Relaxed structures: In7N2P3As2

Biaxial strain was applied to In7N2P3As2 in the (010) plane. Positive strain is tensile. Indices refer to the conventional cell of the ordered crystal (Cm). The atoms and the rest of the lattice relaxed, so that the only stress is the imposed one.

In7N2P3As2 (Cm), -0.5% biaxial strain in the (010) plane, relaxed in PBEsol (GPAW):
{"group": "Cm", "cell": {"a": 13.202, "b": 4.031, "c": 11.882, "beta": 94.94}, "sites": [["As", "2a", 0.1003, 0.5, 0.7098], ["As", "2a", 0.4699, 0, 0.0787], ["In", "2a", 0.0248, 0, 0.9605], ["In", "2a", 0.0681, 0.5, 0.2769], ["In", "2a", 0.1307, 0, 0.5817], ["In", "2a", 0.2381, 0.5, 0.8825], ["In", "2a", 0.2768, 0, 0.1175], ["In", "2a", 0.3496, 0.5, 0.4322], ["In", "2a", 0.4083, 0, 0.7464], ["N", "2a", 0.1922, 0, 0.9529], ["N", "2a", 0.3922, 0.5, 0.8297], ["P", "2a", 0.032, 0, 0.3924], ["P", "2a", 0.2515, 0.5, 0.2393], ["P", "2a", 0.3155, 0, 0.5495]]}

In7N2P3As2 (Cm), -1% biaxial strain in the (010) plane, relaxed in PBEsol (GPAW):
{"group": "Cm", "cell": {"a": 13.136, "b": 4.048, "c": 11.823, "beta": 94.94}, "sites": [["As", "2a", 0.1001, 0.5, 0.7098], ["As", "2a", 0.4703, 0, 0.078], ["In", "2a", 0.025, 0, 0.9603], ["In", "2a", 0.0678, 0.5, 0.2771], ["In", "2a", 0.1303, 0, 0.5823], ["In", "2a", 0.2381, 0.5, 0.883], ["In", "2a", 0.277, 0, 0.1178], ["In", "2a", 0.3494, 0.5, 0.4327], ["In", "2a", 0.4078, 0, 0.747], ["N", "2a", 0.1925, 0, 0.9525], ["N", "2a", 0.3922, 0.5, 0.8294], ["P", "2a", 0.0321, 0, 0.392], ["P", "2a", 0.2517, 0.5, 0.2389], ["P", "2a", 0.3155, 0, 0.5493]]}

In7N2P3As2 (Cm), -1.5% biaxial strain in the (010) plane, relaxed in PBEsol (GPAW):
{"group": "Cm", "cell": {"a": 13.069, "b": 4.065, "c": 11.763, "beta": 94.94}, "sites": [["As", "2a", 0.1, 0.5, 0.7098], ["As", "2a", 0.4706, 0, 0.0772], ["In", "2a", 0.0252, 0, 0.9601], ["In", "2a", 0.0676, 0.5, 0.2774], ["In", "2a", 0.1299, 0, 0.5829], ["In", "2a", 0.2382, 0.5, 0.8835], ["In", "2a", 0.2772, 0, 0.1181], ["In", "2a", 0.3491, 0.5, 0.4332], ["In", "2a", 0.4073, 0, 0.7476], ["N", "2a", 0.1929, 0, 0.952], ["N", "2a", 0.3923, 0.5, 0.829], ["P", "2a", 0.0322, 0, 0.3916], ["P", "2a", 0.252, 0.5, 0.2385], ["P", "2a", 0.3156, 0, 0.5491]]}

In7N2P3As2 (Cm), -1.5% biaxial strain in the (010) plane, other dimensions held, relaxed in PBEsol (GPAW):
{"group": "Cm", "cell": {"a": 13.069, "b": 4.016, "c": 11.763, "beta": 94.94}, "sites": [["As", "2a", 0.1, 0.5, 0.7108], ["As", "2a", 0.4704, 0, 0.0775], ["In", "2a", 0.0256, 0, 0.9593], ["In", "2a", 0.0676, 0.5, 0.2767], ["In", "2a", 0.1297, 0, 0.5825], ["In", "2a", 0.2386, 0.5, 0.8835], ["In", "2a", 0.2775, 0, 0.1181], ["In", "2a", 0.3491, 0.5, 0.4327], ["In", "2a", 0.4073, 0, 0.7467], ["N", "2a", 0.1931, 0, 0.9524], ["N", "2a", 0.3924, 0.5, 0.829], ["P", "2a", 0.0319, 0, 0.3921], ["P", "2a", 0.2518, 0.5, 0.2392], ["P", "2a", 0.315, 0, 0.5495]]}
